AgCuGa (Cc)

This crystal was built from AgCuAl (Cc; itself made from Al by substitution) by replacing Al by Ga.

Method
We optimised the atoms and lattice with plane-wave PBEsol, keeping the symmetry. For comparison we relaxed it with the machine-learned potential PET-OMat-S.

Computing times, on virtual CPUs of a shared AMD EPYC server
Method | k-points | One run
PBEsol | 10×10×9 | 2.7 min on 1 CPU
r2SCAN | 10×10×9 | 2.9 min on 4 CPUs
HSE06 | 8×8×7 | 83 s on 6 CPUs
PET-OMat-S | n/a | under 1 s on 1 CPU
One run is the wall time to compute the 6-atom cell from scratch, at fixed geometry with those k-points, plus any analysis of its bands, orbitals and charges, which differs between methods.

PBEsol: This metal's shear constants change too much with the k-mesh or smearing to give. The plasma energy is the unscreened one, from the bands' slopes on the Fermi surface, which was sampled on a fine grid of its own, and not on the k-mesh. It is not the plasmon's energy, which is shifted by transitions between bands. Among metals that have been measured, Drude fits to optical data mostly come within 10% of such values for simple and noble metals. They are up to about 40% lower for transition metals and their compounds, and lower still for strongly correlated ones. The mean over directions is a root mean square. The resistivity is only the part that phonons cause in a perfect, ordered crystal, by the Boltzmann equation with harmonic phonons and no thermal expansion. In tests, half of 74 compounds measured 1.1 to 2 times r2SCAN's value, or 1.2 to 2.1 times PBEsol's, in part from their defects. A quarter measured more, carbides often several times as much, and a few about a third less than was computed. The mean over directions is the inverse of the mean conductivity, and is near a polycrystal's value.

Properties
Property | PBEsol | PET-OMat-S
Formation energy (eV/atom) | −0.030 | −0.006
Volume per atom (Å³) | 14.41 | 15.24
Resistivity from phonons at 300 K (mean over directions), in μΩ cm | 9.55 | n/a
Drude plasma energy (mean over directions), in eV | 7.49 | n/a

It has no band gap in PBEsol. It has none in HSE06 either.

Stability
At 0 K, PBEsol finds no imaginary vibration in a supercell of 108 atoms.

Structure
The crystal is monoclinic (Cc). Its primitive cell in fractional coordinates:
a, b, c = 4.713, 4.713, 5.304 Å; α, β, γ = 118.14°, 118.14°, 61.37°
Ga 0.7264 0.9304 0.7579
Ga 0.9304 0.7264 0.2579
Cu 0.4241 0.5863 0.7516
Cu 0.5863 0.4241 0.2516
Ag 0.0699 0.263 0.7405
Ag 0.263 0.0699 0.2405